Relaxed structures: HfNi3

In HfNi3, one Hf atom in 6 was replaced by Zr, Sb or Ta. All runs used one cell of 24 atoms, in which the atoms and the lattice relaxed.

HfNi3 (P63/mmc), relaxed in PBE (VASP):
{"group": "P6_3/mmc", "cell": {"a": 5.274, "c": 4.294}, "sites": [["Hf", "2d", "1/3", "2/3", 0.75], ["Ni", "6h", 0.1571, 0.3141, 0.25]]}

Zr substituting for Hf in HfNi3 (P63/mmc), 1 in 6, relaxed in PBE (VASP):
{"group": "R32", "cell": {"a": 9.146, "c": 12.893}, "sites": [["Hf", "6c", 0, 0, 0.1668], ["Hf", "9d", 0, 0.3335, 0], ["Ni", "9d", 0, 0.8242, 0], ["Ni", "9e", 0, 0.5093, 0.5], ["Ni", "18f", 0.0002, 0.8232, 0.667], ["Ni", "18f", 0.0007, 0.5102, 0.8332], ["Zr", "3b", 0, 0, 0.5]]}

Sb substituting for Hf in HfNi3 (P63/mmc), 1 in 6, relaxed in PBE (VASP):
{"group": "R32", "cell": {"a": 9.14, "c": 12.884}, "sites": [["Hf", "6c", 0, 0, 0.3355], ["Hf", "9e", 0, 0.3304, 0.5], ["Ni", "9d", 0, 0.5101, 0], ["Ni", "9e", 0, 0.8201, 0.5], ["Ni", "18f", 0.0009, 0.5093, 0.3338], ["Ni", "18f", 0.0013, 0.8276, 0.8333], ["Sb", "3a", 0, 0, 0]]}

Ta substituting for Hf in HfNi3 (P63/mmc), 1 in 6, relaxed in PBE (VASP):
{"group": "R32", "cell": {"a": 9.089, "c": 12.907}, "sites": [["Hf", "6c", 0, 0, 0.1654], ["Hf", "9d", 0, 0.3325, 0], ["Ni", "9d", 0, 0.8221, 0], ["Ni", "9e", 0, 0.5103, 0.5], ["Ni", "18f", 0.001, 0.8279, 0.3349], ["Ni", "18f", 0.0038, 0.5101, 0.1665], ["Ta", "3b", 0, 0, 0.5]]}
